Crystal record: PbMgSSe (P2/m)

PbMgSSe was derived from PbCdSSe (P2/m; itself made from CdS by substitution) by replacing Cd by Mg.

VASP relaxed the cell in r2SCAN, with PBE PAW potentials (Mg, S, Se, Pb_d), a 450 eV cutoff, Gaussian smearing of 0.1 eV. A copy was also relaxed with PBEsol (VASP) and the machine-learned potential PET-OMAD-S.

Computing times, on virtual CPUs of a shared Intel Xeon server
Method | k-points | One run
r2SCAN (VASP) | 6×9×6 | not given
r2SCAN (GPAW) | 6×9×6 | 5.5 min on 8 CPUs
PBEsol (VASP) | 6×9×6 | not given
OFR2 (VASP) | 6×9×6 | not given
HSE06 (VASP) | 6×8×6 | not given
PET-OMAD-S | n/a | under 1 s on 1 CPU
One run is the wall time to compute the 8-atom cell from scratch, at fixed geometry with those k-points, plus any analysis of its bands, orbitals and charges, which differs between methods. HSE06 (VASP) takes its exact exchange from every second k-point along each axis.

A machine-learned potential finds that this structure, once disturbed, distorts and gains at least 56 meV per atom. The formation energy's elemental references include the S8 molecule.

The crystal is monoclinic (P2/m). Its primitive cell in JSON:
{"lattice_angstrom": [[7.0791, 0.0, 0.0065], [0.0, 4.0919, 0.0], [-2.3536, 0.0, 6.6791]], "species": ["S", "S", "Se", "Se", "Mg", "Mg", "Pb", "Pb"], "fractional": [[0.5, 0.0, 0.0], [0.0, 0.5, 0.0], [0.0, 0.0, 0.5], [0.5, 0.5, 0.5], [0.2528, 0.5, 0.7597], [0.7472, 0.5, 0.2403], [0.7533, 0.0, 0.7587], [0.2467, 0.0, 0.2413]]}

Property | r2SCAN | PBEsol | PET-OMAD-S
Formation energy (eV/atom) | −0.949 | −0.813 | −0.819
Volume per atom (Å³) | 24.19 | 23.58 | 23.61
Bulk modulus (GPa) | n/a | n/a | 61

It has no band gap in r2SCAN.

At 0 K, PET-OMAD-S finds it unstable, with imaginary vibration at the zone centre (down to 69i cm⁻¹).